Relaxed structures: Ir2AgRu4

Hydrostatic pressure was applied to Ir2AgRu4. The atoms and the lattice relaxed at each pressure.

Ir2AgRu4 (Imm2), relaxed in r2SCAN (VASP):
{"group": "Imm2", "cell": {"a": 2.711, "b": 3.811, "c": 19.325}, "sites": [["Ag", "2a", 0, 0, 0.429], ["Ir", "2a", 0, 0, 0.1448], ["Ir", "2a", 0, 0, 0.8501], ["Ru", "2a", 0, 0, 0.0084], ["Ru", "2a", 0, 0, 0.2815], ["Ru", "2a", 0, 0, 0.5732], ["Ru", "2a", 0, 0, 0.7129]]}

Ir2AgRu4 (Imm2), at 2 GPa, relaxed in r2SCAN (VASP):
{"group": "Imm2", "cell": {"a": 2.706, "b": 3.805, "c": 19.256}, "sites": [["Ag", "2a", 0, 0, 0.429], ["Ir", "2a", 0, 0, 0.1447], ["Ir", "2a", 0, 0, 0.8505], ["Ru", "2a", 0, 0, 0.008], ["Ru", "2a", 0, 0, 0.2817], ["Ru", "2a", 0, 0, 0.5731], ["Ru", "2a", 0, 0, 0.713]]}

Ir2AgRu4 (Imm2), at 2 GPa, relaxed in PBEsol (VASP):
{"group": "Imm2", "cell": {"a": 2.691, "b": 3.785, "c": 19.076}, "sites": [["Ag", "2a", 0, 0, 0.4291], ["Ir", "2a", 0, 0, 0.1444], ["Ir", "2a", 0, 0, 0.8513], ["Ru", "2a", 0, 0, 0.007], ["Ru", "2a", 0, 0, 0.2821], ["Ru", "2a", 0, 0, 0.5729], ["Ru", "2a", 0, 0, 0.7131]]}

Ir2AgRu4 (Imm2), at 4 GPa, relaxed in r2SCAN (VASP):
{"group": "Imm2", "cell": {"a": 2.701, "b": 3.799, "c": 19.191}, "sites": [["Ag", "2a", 0, 0, 0.4291], ["Ir", "2a", 0, 0, 0.1446], ["Ir", "2a", 0, 0, 0.8508], ["Ru", "2a", 0, 0, 0.0076], ["Ru", "2a", 0, 0, 0.2818], ["Ru", "2a", 0, 0, 0.573], ["Ru", "2a", 0, 0, 0.713]]}

Ir2AgRu4 (Imm2), at 4 GPa, relaxed in PBEsol (VASP):
{"group": "Imm2", "cell": {"a": 2.686, "b": 3.779, "c": 19.02}, "sites": [["Ag", "2a", 0, 0, 0.4291], ["Ir", "2a", 0, 0, 0.1444], ["Ir", "2a", 0, 0, 0.8516], ["Ru", "2a", 0, 0, 0.0067], ["Ru", "2a", 0, 0, 0.2822], ["Ru", "2a", 0, 0, 0.5728], ["Ru", "2a", 0, 0, 0.7132]]}

Ir2AgRu4 (Imm2), at 6 GPa, relaxed in r2SCAN (VASP):
{"group": "Imm2", "cell": {"a": 2.696, "b": 3.792, "c": 19.132}, "sites": [["Ag", "2a", 0, 0, 0.4291], ["Ir", "2a", 0, 0, 0.1446], ["Ir", "2a", 0, 0, 0.8511], ["Ru", "2a", 0, 0, 0.0073], ["Ru", "2a", 0, 0, 0.282], ["Ru", "2a", 0, 0, 0.5729], ["Ru", "2a", 0, 0, 0.7131]]}

Ir2AgRu4 (Imm2), at 6 GPa, relaxed in PBEsol (VASP):
{"group": "Imm2", "cell": {"a": 2.681, "b": 3.773, "c": 18.968}, "sites": [["Ag", "2a", 0, 0, 0.4291], ["Ir", "2a", 0, 0, 0.1443], ["Ir", "2a", 0, 0, 0.8518], ["Ru", "2a", 0, 0, 0.0064], ["Ru", "2a", 0, 0, 0.2824], ["Ru", "2a", 0, 0, 0.5727], ["Ru", "2a", 0, 0, 0.7132]]}
